Computed properties of Sr2RuAuSi2 (P-4m2)

Sr2RuAuSi2 was built from Sr2RuRhSi2 (P-4m2) by replacing Rh by Au.

How was it computed?
We optimised the atoms and lattice with plane-wave PBEsol in our DFT code, keeping the symmetry. For comparison we relaxed it with the machine-learned potential PET-MAD-S 1.6.

Computing times, on virtual CPUs of a shared AMD EPYC server
Method | k-points | One run
PBEsol (our DFT code) | 10×10×5 | 33 s on 1 CPU
mBEEF (VASP) | 10×10×5 | not given
r2SCAN+rVV10 (VASP) | 10×10×5 | not given
HSE06 (our DFT code) | 8×8×4 | 59 s on 4 CPUs
PET-MAD-S 1.6 | n/a | under 1 s on 1 CPU
PBEsol+DMFT (w2dynamics) | 8×8×4 | not given
One run is the wall time to compute the 6-atom cell from scratch, at fixed geometry with those k-points, plus any analysis of its bands, orbitals and charges, which differs between methods. DMFT's k-points and times are for primitive cells, which can have fewer atoms, and one run covers its bands and all the iterations of its loop.

The plasma energy is the unscreened one, from the bands' slopes on the Fermi surface, which was sampled on a fine grid of its own, and not on the k-mesh. It is not the plasmon's energy, which is shifted by transitions between bands. Among metals that have been measured, Drude fits to optical data mostly come within 10% of such values for simple and noble metals. They are up to about 40% lower for transition metals and their compounds, and lower still for strongly correlated ones. The mean over directions is a root mean square. Spin-orbit coupling can matter with Au: in tests on metals with 5d elements, it lowered the plasma energy by 5% typically and 17% at most. The resistivity is only the part that phonons cause in a perfect, ordered crystal, by the Boltzmann equation with harmonic phonons and no thermal expansion. In tests, half of 74 compounds measured 1.1 to 2 times r2SCAN's value, or 1.2 to 2.1 times PBEsol's, in part from their defects. A quarter measured more, carbides often several times as much, and a few about a third less than was computed. Spin-orbit coupling is left out, and can matter with Au: in tests with Ta, W, Re, Ir and Pt, leaving it out put the resistivity 4 to 36% low. The mean over directions is the inverse of the mean conductivity, and is near a polycrystal's value.

Where are the atoms?
Tetragonal, P-4m2 (No. 115), with a = 4.055 Å, c = 8.447 Å
Si 2g (1/2, 0, 0.166)
Sr 2g (0, 1/2, 0.321)
Ru 1a (0, 0, 0)
Au 1b (1/2, 1/2, 0)

What does the calculation predict?
Formation energy (eV/atom): PBEsol gives −0.478, PET-MAD-S 1.6 gives −0.467
Volume per atom (Å³): PBEsol gives 23.15, PET-MAD-S 1.6 gives 23.13
Resistivity from phonons at 300 K (mean over directions), in μΩ cm: PBEsol gives 30.5
Drude plasma energy (mean over directions), in eV: PBEsol gives 2.89

It has no band gap in PBEsol. It has none in HSE06 either. Dynamical mean-field theory (PBEsol+DMFT in w2dynamics; U = 4.7 eV and J = 0.62 eV on Ru d) describes the paramagnet at 600 K. Such results depend on U and J. The paramagnet is a Fermi liquid. It has a mass enhancement of 1.0 and no large unscreened d moment.

What is known of its stability?
At 0 K, PBEsol finds no imaginary vibration in a supercell of 108 atoms.